Relaxed structures: Mg5Pd4In4

One point defect at a time was put into Mg5Pd4In4: Mg vacancy (site 1 of 2); Pd vacancy; B interstitial. The perfect cell has 26 atoms. Its lattice was held, and the atoms relaxed.

Mg5Pd4In4 (P-1), relaxed in r2SCAN:
{"group": "P-1", "cell": {"a": 3.456, "b": 8.792, "c": 8.792, "alpha": 87.79, "beta": 78.66, "gamma": 78.66}, "sites": [["In", "2i", 0.1192, 0.2762, 0.4851], ["In", "2i", 0.3947, 0.4851, 0.7243], ["Mg", "1a", 0, 0, 0], ["Mg", "2i", 0.3235, 0.3118, 0.0408], ["Mg", "2i", 0.3643, 0.9593, 0.3121], ["Pd", "2i", 0.0289, 0.747, 0.1955], ["Pd", "2i", 0.2244, 0.8045, 0.7468]]}

Mg5Pd4In4 (P-1), relaxed in PBEsol:
{"group": "P-1", "cell": {"a": 3.43, "b": 8.758, "c": 8.758, "alpha": 87.8, "beta": 78.71, "gamma": 78.71}, "sites": [["In", "2i", 0.1185, 0.2771, 0.4856], ["In", "2i", 0.395, 0.4856, 0.7234], ["Mg", "1a", 0, 0, 0], ["Mg", "2i", 0.3221, 0.3142, 0.0414], ["Mg", "2i", 0.3634, 0.9587, 0.3145], ["Pd", "2i", 0.0292, 0.7465, 0.1953], ["Pd", "2i", 0.2245, 0.8047, 0.7463]]}

A neutral Mg vacancy (site 1 of 2) in Mg5Pd4In4 (P-1), 26-atom cell, relaxed in r2SCAN:
25
Lattice="0 0 6.9125 -6.096 -6.096 -1.7281 6.096 -6.096 -1.7281" pbc="T T T"
In -1.281 -7.432 -1.774
Mg 1.842 -9.812 -1.572
Pd 3.227 -6.466 -1.532
Pd -3.583 -5.825 -1.443
Pd -0.543 -9.487 -0.095
Mg 3.653 -4.213 -0.075
In -1.334 -4.819 -0.025
Mg -3.65 -8.004 0.187
In 1.318 -7.373 0.161
Mg -6.065 -6.08 0.192
Pd 0.541 -2.717 0.215
Pd 3.572 -6.364 1.581
Pd -3.274 -5.739 1.637
Mg 1.228 -10.527 1.687
Mg -1.819 -2.339 1.683
In -1.197 -7.622 1.925
In 1.267 -4.762 1.901
Pd 0.207 -2.682 3.348
Mg -4.155 -7.561 3.44
In 1.741 -7.525 3.364
Mg 4.147 -4.629 3.603
Pd -0.214 -9.511 3.696
In -1.764 -4.673 3.652
In 1.18 -4.573 5.115
Mg -1.239 -1.669 5.355

A neutral Mg vacancy (site 1 of 2) in Mg5Pd4In4 (P-1), 26-atom cell, relaxed in PBEsol:
25
Lattice="0 0 6.8594 -6.0728 -6.0728 -1.7149 6.0728 -6.0728 -1.7149" pbc="T T T"
In -1.239 -7.366 -1.76
Mg 1.822 -9.785 -1.557
Pd 3.233 -6.429 -1.505
Pd -3.563 -5.815 -1.421
Pd -0.556 -9.441 -0.104
Mg 3.604 -4.168 -0.076
In -1.339 -4.779 -0.023
Mg -6.054 -6.066 0.145
Mg -3.605 -7.994 0.194
In 1.327 -7.368 0.158
Pd 0.552 -2.714 0.227
Pd 3.554 -6.329 1.556
Pd -3.267 -5.725 1.619
Mg 1.179 -10.539 1.681
Mg -1.812 -2.336 1.673
In -1.169 -7.557 1.91
In 1.228 -4.78 1.889
In 1.767 -7.531 3.34
Pd 0.228 -2.677 3.315
Mg -4.084 -7.578 3.416
In -1.785 -4.618 3.633
Mg 4.079 -4.569 3.574
Pd -0.236 -9.465 3.675
In 1.153 -4.59 5.076
Mg -1.188 -1.607 5.312

A neutral Pd vacancy in Mg5Pd4In4 (P-1), 26-atom cell, relaxed in r2SCAN:
25
Lattice="0 0 6.9125 -6.096 -6.096 -1.7281 6.096 -6.096 -1.7281" pbc="T T T"
Mg 1.638 -10.056 -1.741
In -1.206 -7.53 -1.746
Pd 3.313 -6.449 -1.672
Mg 6.003 -6.1 -1.697
In -1.542 -4.853 -0.159
Mg -3.898 -7.703 -0.047
In 1.465 -7.422 0.049
Mg 3.93 -4.356 -0.009
Pd 0.391 -2.697 0.002
Pd -0.361 -9.463 0.06
Pd 3.394 -6.393 1.67
Mg -6.073 -6.102 1.716
Pd -3.344 -5.718 1.71
In 1.178 -4.689 1.708
Mg -1.646 -2.209 1.737
Mg 1.677 -10.128 1.761
In -1.268 -7.501 1.754
Pd -0.308 -9.483 3.406
In 1.539 -7.432 3.418
Pd 0.396 -2.751 3.445
Mg -3.922 -7.662 3.502
Mg 3.9 -4.451 3.468
In -1.533 -4.848 3.587
In 1.259 -4.64 5.198
Mg -1.621 -2.115 5.171

A neutral Pd vacancy in Mg5Pd4In4 (P-1), 26-atom cell, relaxed in PBEsol:
25
Lattice="0 0 6.8594 -6.0728 -6.0728 -1.7149 6.0728 -6.0728 -1.7149" pbc="T T T"
Mg 1.639 -10.011 -1.735
In -1.195 -7.493 -1.727
Pd 3.308 -6.425 -1.653
Mg 5.99 -6.075 -1.683
In -1.532 -4.832 -0.154
Mg -3.87 -7.68 -0.052
In 1.454 -7.398 0.044
Mg 3.898 -4.326 -0.008
Pd 0.385 -2.696 0
Pd -0.359 -9.432 0.062
In -1.259 -7.465 1.734
Pd 3.375 -6.374 1.651
Mg -6.053 -6.08 1.703
Pd -3.331 -5.694 1.697
In 1.172 -4.679 1.695
Mg -1.652 -2.224 1.725
Mg 1.684 -10.08 1.758
Pd -0.318 -9.438 3.377
In 1.526 -7.395 3.397
Mg 3.862 -4.42 3.439
Pd 0.4 -2.739 3.421
Mg -3.892 -7.639 3.482
In -1.515 -4.832 3.552
Mg -1.623 -2.111 5.129
In 1.251 -4.634 5.158

A neutral B interstitial in Mg5Pd4In4 (P-1), 26-atom cell, relaxed in r2SCAN:
27
Lattice="0 0 6.9125 -6.096 -6.096 -1.7281 6.096 -6.096 -1.7281" pbc="T T T"
In -1.365 -7.595 -1.754
Mg 1.8 -9.966 -1.716
Pd 3.32 -6.534 -1.694
Mg 6.072 -6.086 -1.682
Pd -0.291 -9.475 -0.08
Mg -3.991 -7.556 -0.133
Mg -0.009 -12.15 -0.043
In 1.318 -7.279 0.006
In -1.343 -4.998 0.039
Mg 4.004 -4.519 -0.017
Pd 0.285 -2.754 0.058
Mg 1.673 -9.936 1.716
Pd 3.354 -6.561 1.692
In 1.482 -4.533 1.72
Mg -1.783 -2.276 1.697
In -1.551 -7.832 1.751
Pd -3.329 -5.668 1.8
In 1.357 -7.244 3.448
In -1.277 -4.898 3.416
Pd 0.307 -2.606 3.404
Pd -0.244 -9.468 3.534
Mg 4.074 -4.623 3.467
B 2.408 -2.954 3.455
Mg -4.085 -7.601 3.593
Pd -3.306 -5.589 5.115
In 1.429 -4.5 5.2
Mg -1.734 -2.262 5.212

A neutral B interstitial in Mg5Pd4In4 (P-1), 26-atom cell, relaxed in PBEsol:
27
Lattice="0 0 6.8594 -6.0728 -6.0728 -1.7149 6.0728 -6.0728 -1.7149" pbc="T T T"
Mg 1.803 -9.899 -1.699
In -1.364 -7.562 -1.745
Pd 3.302 -6.528 -1.67
Mg 6.05 -6.065 -1.667
Pd -0.301 -9.435 -0.081
Mg -3.962 -7.527 -0.131
Mg -0.003 -12.101 -0.043
In 1.285 -7.236 0.01
In -1.322 -4.986 0.037
Mg 3.974 -4.489 -0.022
Pd 0.281 -2.74 0.059
Mg 1.678 -9.87 1.699
In -1.551 -7.802 1.741
Pd 3.338 -6.544 1.668
In 1.479 -4.517 1.702
Mg -1.79 -2.303 1.691
Pd -3.307 -5.633 1.787
In 1.342 -7.207 3.42
In -1.25 -4.894 3.392
Mg 4.056 -4.615 3.444
B 2.398 -2.951 3.429
Pd 0.311 -2.602 3.375
Pd -0.244 -9.432 3.508
Mg -4.058 -7.572 3.565
Pd -3.29 -5.553 5.075
In 1.423 -4.489 5.16
Mg -1.737 -2.273 5.165
